Relaxed structures: In2Ga2As3Sb

One point defect at a time was put into In2Ga2As3Sb: As vacancy (next to 3 Ga and 1 In); In vacancy (site 1 of 2); In vacancy (site 2 of 2). The perfect cell has 32 atoms. Its lattice was held, and the atoms relaxed.

A neutral As vacancy (next to 3 Ga and 1 In) in In2Ga2As3Sb (R3m), 32-atom cell, relaxed in PBE (VASP):
{"group": "R3m", "cell": {"a": 8.616, "c": 42.248}, "sites": [["As", "3a", 0, 0, 0.3121], ["As", "3a", 0, 0, 0.5625], ["As", "9b", 0.1667, 0.3334, 0.8931], ["As", "9b", 0.1684, 0.3367, 0.3953], ["As", "9b", 0.1789, 0.3578, 0.6475], ["Ga", "3a", 0, 0, 0.5026], ["Ga", "3a", 0, 0, 0.7487], ["Ga", "9b", 0.1672, 0.3344, 0.8342], ["Ga", "9b", 0.1774, 0.3548, 0.08], ["In", "3a", 0, 0, 0.0199], ["In", "3a", 0, 0, 0.2491], ["In", "9b", 0.1692, 0.3383, 0.5839], ["In", "9b", 0.1711, 0.3422, 0.3309], ["Sb", "3a", 0, 0, 0.8123], ["Sb", "9b", 0.167, 0.3341, 0.1445]]}

A neutral In vacancy (site 1 of 2) in In2Ga2As3Sb (R3m), 32-atom cell, relaxed in PBE (VASP):
{"group": "R3m", "cell": {"a": 8.616, "c": 42.248}, "sites": [["As", "3a", 0, 0, 0.0613], ["As", "3a", 0, 0, 0.5638], ["As", "3a", 0, 0, 0.8047], ["As", "9b", 0.0012, 0.5006, 0.564], ["As", "9b", 0.0029, 0.5014, 0.8116], ["As", "9b", 0.1847, 0.3693, 0.3965], ["Ga", "3a", 0, 0, 0.0027], ["Ga", "3a", 0, 0, 0.2486], ["Ga", "9b", 0.0005, 0.5003, 0.2486], ["Ga", "9b", 0.1671, 0.3343, 0.3387], ["In", "3a", 0, 0, 0.4995], ["In", "9b", 0.0136, 0.5068, 0.4992], ["In", "9b", 0.1725, 0.345, 0.0806], ["Sb", "3a", 0, 0, 0.3138], ["Sb", "9b", 0.0021, 0.501, 0.313]]}

A neutral In vacancy (site 2 of 2) in In2Ga2As3Sb (R3m), 32-atom cell, relaxed in PBE (VASP):
{"group": "R3m", "cell": {"a": 8.616, "c": 42.248}, "sites": [["As", "3a", 0, 0, 0.0616], ["As", "3a", 0, 0, 0.5604], ["As", "3a", 0, 0, 0.8131], ["As", "9b", 0.0006, 0.5003, 0.5632], ["As", "9b", 0.0018, 0.5009, 0.0608], ["As", "9b", 0.1856, 0.3713, 0.1486], ["Ga", "3a", 0, 0, 0.0026], ["Ga", "3a", 0, 0, 0.2472], ["Ga", "9b", 0.0007, 0.5004, 0.0022], ["Ga", "9b", 0.0056, 0.5028, 0.2466], ["In", "3a", 0, 0, 0.75], ["In", "9b", 0.1672, 0.3344, 0.0858], ["In", "9b", 0.1726, 0.3452, 0.8318], ["Sb", "3a", 0, 0, 0.3118], ["Sb", "9b", 0.0008, 0.5004, 0.3118]]}
